Relaxed structures: ZrNiSi2

Films of ZrNiSi2 were cut with (010) or (100) faces. Each has the bulk's composition, and bare surfaces. Indices refer to the conventional cell of the ordered crystal (Pmn21). The in-plane lattice was held at the bulk's, and all atoms relaxed.

The (010) surface of ZrNiSi2 (Pmn21), 11.3 Å film, relaxed in PBEsol (VASP):
16
Lattice="5.1773 0 0 0 3.8487 0 0 0 23.2192" pbc="T T F"
Zr 1.837 1.924 6.838
Si 4.401 1.924 6.957
Si 0.479 0 8.119
Ni 3.319 0 8.17
Si 3.354 1.924 9.444
Ni 0.845 1.924 9.467
Si 1.932 0 10.234
Zr 4.542 0 11.019
Zr 1.953 1.924 12.2
Si 4.521 1.924 12.985
Si 0.765 0 13.775
Ni 3.434 0 13.752
Ni 0.731 1.924 15.049
Si 3.068 1.924 15.1
Si 1.812 0 16.262
Zr 4.425 0 16.381
